Relaxed structures: NaScP2S6

In NaScP2S6, one S atom in 24 (site 2 of 3) was replaced by I or Bi. All runs used one cell of 40 atoms, in which the atoms and the lattice relaxed.

NaScP2S6 (Fdd2), relaxed in HSE06:
{"group": "Fdd2", "cell": {"a": 8.445, "b": 11.319, "c": 21.732}, "sites": [["Na", "8a", 0, 0, 0.0024], ["P", "16b", 0.107, 0.0574, 0.8283], ["S", "16b", 0.0061, 0.2724, 0.1522], ["S", "16b", 0.0281, 0.2257, 0.8344], ["S", "16b", 0.0319, 0.2632, 0.9988], ["Sc", "8a", 0, 0, 0.6656]]}

NaScP2S6 (Fdd2), relaxed in PBEsol:
{"group": "Fdd2", "cell": {"a": 8.244, "b": 11.147, "c": 21.619}, "sites": [["Na", "8a", 0, 0, 0.0007], ["P", "16b", 0.1095, 0.0587, 0.8283], ["S", "16b", 0, 0.2294, 0.6527], ["S", "16b", 0.0245, 0.2292, 0.8354], ["S", "16b", 0.0257, 0.2662, 0.9978], ["Sc", "8a", 0, 0, 0.6662]]}

NaScP2S6 (Fdd2), relaxed in r2SCAN+D3(BJ):
{"group": "Fdd2", "cell": {"a": 7.959, "b": 11.136, "c": 21.713}, "sites": [["Na", "8a", 0, 0, 0.9994], ["P", "16b", 0.1129, 0.0583, 0.828], ["S", "16b", 0.0043, 0.2302, 0.6528], ["S", "16b", 0.0151, 0.2658, 0.9989], ["S", "16b", 0.0213, 0.2277, 0.8346], ["Sc", "8a", 0, 0, 0.6674]]}

Bi substituting for S (site 2 of 3) in NaScP2S6 (Fdd2), 1 in 24, spin-polarized, relaxed in HSE06:
40
Lattice="8.3157 0.0341 0.0019 0.0451 11.4769 -0.1219 0.0255 5.6188 10.9288" pbc="T T T"
Na 3.992 6.123 -0.052
Na 0.098 11.491 -0.061
S 0.361 2.966 -0.031
P 7.175 7.952 1.621
P 1.286 3.455 1.711
S 6.471 6.056 1.71
P 5.411 9.314 1.662
P 3.096 2.145 1.801
S 2.372 11.733 1.823
S 1.931 5.372 1.858
S 6.133 11.188 1.883
S 8.329 8.279 3.245
S 4.229 8.872 3.237
S 0.042 3.101 3.27
S 4.102 2.545 3.531
Sc 8.294 5.695 3.546
Sc 4.194 11.458 3.61
S 6.463 5.5 5.395
S 1.805 5.817 5.373
Na 6.243 8.549 5.38
S 2.313 11.332 5.379
S 6.029 11.558 5.437
Na 2.09 14.311 5.398
P 7.405 5 7.124
P 0.871 6.302 7.105
S 3.887 8.862 7.118
P 3.249 10.78 7.086
P 5.063 12.071 7.143
S 0.137 8.187 7.231
S 8.124 14.574 7.166
S 4.398 13.978 7.275
S 2.059 5.963 8.701
S 2.097 11.132 8.714
S 6.273 5.381 8.76
S 6.185 11.692 8.782
Sc 2.051 8.565 8.927
Sc 6.307 14.287 8.996
Bi 4.548 8.155 10.611
S 8.139 14.108 10.826
S 4.494 14.56 10.824

Bi substituting for S (site 2 of 3) in NaScP2S6 (Fdd2), 1 in 24, spin-polarized, relaxed in PBEsol:
40
Lattice="8.0588 0.0346 -0.0049 0.0454 11.2928 -0.1388 0.017 5.5119 10.8694" pbc="T T T"
Na 0.036 0.026 0.013
P 6.977 7.792 1.598
P 5.219 9.167 1.641
P 3.043 2.068 1.748
P 1.24 3.402 1.701
S 6.241 5.898 1.699
S 2.254 11.496 1.807
S 1.924 5.31 1.897
S 5.988 11.029 1.889
S 0.069 8.109 3.233
S 4.029 8.699 3.212
S 8.054 3.045 3.259
S 4.062 2.512 3.469
Sc 8.028 5.585 3.537
Sc 4.062 11.265 3.581
S 6.201 5.356 5.35
S 1.804 5.767 5.329
Na 6.039 8.4 5.293
S 2.164 11.131 5.297
Na 1.998 2.803 5.433
S 5.901 11.393 5.371
P 3.104 10.601 7.018
P 7.154 4.891 7.092
P 0.866 6.216 7.078
S 3.771 8.684 7.083
P 4.922 11.887 7.084
S 0.068 8.084 7.229
S 4.229 13.793 7.231
S 7.923 14.293 7.151
S 1.948 10.995 8.645
S 6.016 5.311 8.73
S 2.068 5.877 8.677
S 6.031 11.472 8.731
Sc 1.962 8.459 8.89
Sc 6.109 14.049 8.951
Bi 4.481 7.93 10.494
S 7.943 13.825 10.736
S 4.29 14.344 10.73
S 0.297 8.482 10.82
Na 3.879 11.51 10.77

Bi substituting for S (site 2 of 3) in NaScP2S6 (Fdd2), 1 in 24, spin-polarized, relaxed in r2SCAN:
40
Lattice="8.1691 0.0283 -0.0132 0.0367 11.4104 -0.1281 0.0015 5.5806 10.9424" pbc="T T T"
Na 0.038 0.022 0.038
P 7.058 7.887 1.61
P 5.291 9.255 1.648
P 1.246 3.443 1.712
S 6.335 5.993 1.694
P 3.06 2.124 1.79
S 2.304 11.651 1.795
S 1.916 5.355 1.875
S 6.041 11.121 1.876
S 4.11 8.797 3.224
S 0.01 3.062 3.278
S 0.024 8.204 3.261
S 4.058 2.537 3.525
Sc 8.135 5.65 3.553
Sc 4.108 11.383 3.604
S 6.295 5.435 5.392
S 1.803 5.794 5.389
Na 6.103 8.48 5.358
S 2.205 11.251 5.353
S 5.947 11.487 5.429
Na 2.002 2.816 5.505
P 7.247 4.951 7.125
P 0.857 6.271 7.123
S 3.801 8.795 7.113
P 3.143 10.71 7.068
P 4.965 11.997 7.131
S 0.09 8.147 7.244
S 7.985 14.464 7.168
S 4.287 13.905 7.26
S 2.033 5.923 8.73
S 1.994 11.092 8.696
S 6.121 5.352 8.766
S 6.067 11.596 8.782
Sc 1.99 8.531 8.949
Sc 6.175 14.192 9.004
Bi 4.506 8.119 10.625
S 8.013 13.999 10.83
S 4.348 14.478 10.818
S 0.316 8.558 10.907
Na 3.907 11.656 10.859

Bi substituting for S (site 2 of 3) in NaScP2S6 (Fdd2), 1 in 24, spin-polarized, relaxed in r2SCAN+D3(BJ):
40
Lattice="7.8993 0.0197 -0.0508 0.0246 11.2486 -0.1396 -0.0542 5.4902 10.9036" pbc="T T T"
S 7.824 8.284 -0.138
Na 0.014 0.047 0.003
S 6.092 5.873 1.64
P 6.838 7.757 1.566
P 5.081 9.117 1.598
P 1.19 3.408 1.702
S 2.179 11.469 1.749
P 2.983 2.085 1.757
S 1.892 5.3 1.907
S 5.867 10.963 1.854
S 7.852 3.008 3.206
S 3.901 8.632 3.165
S 0.037 8.1 3.274
S 3.968 2.508 3.496
Sc 7.841 5.554 3.529
Sc 3.948 11.204 3.572
S 5.986 5.309 5.337
Na 5.844 8.324 5.273
S 2.014 11.054 5.273
Na 1.903 2.756 5.435
S 1.786 5.715 5.386
S 5.788 11.306 5.385
P 2.954 10.542 6.991
P 6.953 4.848 7.066
P 0.815 6.178 7.106
S 3.642 8.64 7.069
P 4.773 11.811 7.066
S 7.717 14.217 7.118
S 0.004 8.037 7.224
S 4.076 13.71 7.192
S 1.806 10.966 8.607
S 5.835 5.275 8.703
S 1.964 5.826 8.73
S 5.837 11.387 8.735
Sc 1.876 8.427 8.931
Sc 5.927 13.97 8.956
Bi 4.397 8.02 10.582
S 4.077 14.284 10.73
Na 3.669 11.48 10.759
S 0.192 8.48 10.856
